Ti5ZnAl4 (P4/mmm)

The starting structure is a calculated one from the Alexandria database (agm003638550).

The geometry is from r2SCAN (our DFT code, 500 eV cutoff) under symmetry constraints. Values from PBEsol (our DFT code) follow a separate relaxation.

Computing times, on virtual CPUs of a shared AMD EPYC server
Method | k-points | One run
r2SCAN (our DFT code) | 10×10×2 | 46 s on 1 CPU
PBEsol (our DFT code) | 10×10×2 | 28 s on 1 CPU
r2SCAN+rVV10 (VASP) | 10×10×2 | not given
HSE06 (our DFT code) | 10×10×2 | 45 s on 4 CPUs
One run is the wall time to compute the 10-atom cell from scratch, at fixed geometry with those k-points, plus any analysis of its bands, orbitals and charges, which differs between methods.

The resistivity is only the part that phonons cause in a perfect, ordered crystal, by the Boltzmann equation with harmonic phonons and no thermal expansion. In tests, half of 74 compounds measured 1.1 to 2 times r2SCAN's value, or 1.2 to 2.1 times PBEsol's, in part from their defects. A quarter measured more, carbides often several times as much, and a few about a third less than was computed. The mean over directions is the inverse of the mean conductivity, and is near a polycrystal's value.

Property | Method and value
Formation energy (eV/atom) | r2SCAN gives −0.409, PBEsol gives −0.376
Volume per atom (Å³) | r2SCAN gives 15.88, PBEsol gives 15.58
Resistivity from phonons at 300 K (mean over directions), in μΩ cm | r2SCAN gives 26.0, PBEsol gives 26.8
Bulk modulus (GPa) | PBEsol gives 121

It has no band gap in r2SCAN, and the states at the Fermi level are mainly Ti d. It has none in HSE06 either.

At 0 K, r2SCAN finds no imaginary vibration in a supercell of 500 atoms.

The crystal is tetragonal (P4/mmm). Its primitive cell in fractional coordinates:
a, b, c = 2.805, 2.805, 20.185 Å; α, β, γ = 90°, 90°, 90°
Al 0.5 0.5 0.1013
Al 0.5 0.5 0.8987
Al 0.5 0.5 0.3036
Al 0.5 0.5 0.6964
Ti 0 0 0
Ti 0 0 0.2026
Ti 0 0 0.7974
Ti 0 0 0.4033
Ti 0 0 0.5967
Zn 0.5 0.5 0.5